Relaxed structures: AgZn2InTe4

In AgZn2InTe4, one Zn atom in 8 was replaced by Cu or Au. All runs used one cell of 32 atoms, in which the atoms and the lattice relaxed.

Cu substituting for Zn in AgZn2InTe4 (I-42m), 1 in 8, relaxed in r2SCAN:
{"group": "I-4", "cell": {"a": 8.895, "c": 25.061}, "sites": [["Ag", "8g", 0.247, 0.2494, 0.6257], ["Cu", "2d", 0, 0.5, 0.75], ["In", "8g", 0.2458, 0.7508, 0.6262], ["Te", "8g", 0.002, 0.75, 0.9413], ["Te", "8g", 0.0023, 0.2492, 0.1918], ["Te", "8g", 0.0026, 0.7499, 0.4416], ["Te", "8g", 0.0034, 0.2561, 0.6936], ["Zn", "2a", 0, 0, 0], ["Zn", "2b", 0, 0, 0.5], ["Zn", "2c", 0, 0.5, 0.25], ["Zn", "4e", 0, 0, 0.252], ["Zn", "4f", 0, 0.5, 0.5002]]}

Cu substituting for Zn in AgZn2InTe4 (I-42m), 1 in 8, relaxed in PBEsol:
{"group": "I-4", "cell": {"a": 8.822, "c": 24.765}, "sites": [["Ag", "8g", 0.2473, 0.2495, 0.6257], ["Cu", "2d", 0, 0.5, 0.75], ["In", "8g", 0.2454, 0.7508, 0.6263], ["Te", "8g", 0.0042, 0.75, 0.9411], ["Te", "8g", 0.0044, 0.249, 0.1917], ["Te", "8g", 0.0047, 0.75, 0.4414], ["Te", "8g", 0.0059, 0.2571, 0.6938], ["Zn", "2a", 0, 0, 0], ["Zn", "2b", 0, 0, 0.5], ["Zn", "2c", 0, 0.5, 0.25], ["Zn", "4e", 0, 0, 0.2521], ["Zn", "4f", 0, 0.5, 0.5002]]}

Au substituting for Zn in AgZn2InTe4 (I-42m), 1 in 8, relaxed in r2SCAN:
{"group": "I-4", "cell": {"a": 8.93, "c": 25.149}, "sites": [["Ag", "8g", 0.2465, 0.2525, 0.1242], ["Au", "2d", 0, 0.5, 0.75], ["In", "8g", 0.247, 0.2481, 0.3746], ["Te", "8g", 0.0011, 0.2492, 0.1921], ["Te", "8g", 0.0013, 0.7514, 0.9408], ["Te", "8g", 0.0022, 0.7478, 0.4431], ["Te", "8g", 0.0058, 0.2461, 0.6898], ["Zn", "2a", 0, 0, 0], ["Zn", "2b", 0, 0, 0.5], ["Zn", "2c", 0, 0.5, 0.25], ["Zn", "4e", 0, 0, 0.2517], ["Zn", "4f", 0, 0.5, 0.502]]}

Au substituting for Zn in AgZn2InTe4 (I-42m), 1 in 8, relaxed in PBEsol:
{"group": "I-4", "cell": {"a": 8.858, "c": 24.85}, "sites": [["Ag", "8g", 0.2458, 0.2527, 0.1241], ["Au", "2d", 0, 0.5, 0.75], ["In", "8g", 0.247, 0.2477, 0.3745], ["Te", "8g", 0.0032, 0.249, 0.1921], ["Te", "8g", 0.0034, 0.7515, 0.9406], ["Te", "8g", 0.0042, 0.7477, 0.443], ["Te", "8g", 0.0086, 0.2469, 0.6897], ["Zn", "2a", 0, 0, 0], ["Zn", "2b", 0, 0, 0.5], ["Zn", "2c", 0, 0.5, 0.25], ["Zn", "4e", 0, 0, 0.2519], ["Zn", "4f", 0, 0.5, 0.5022]]}
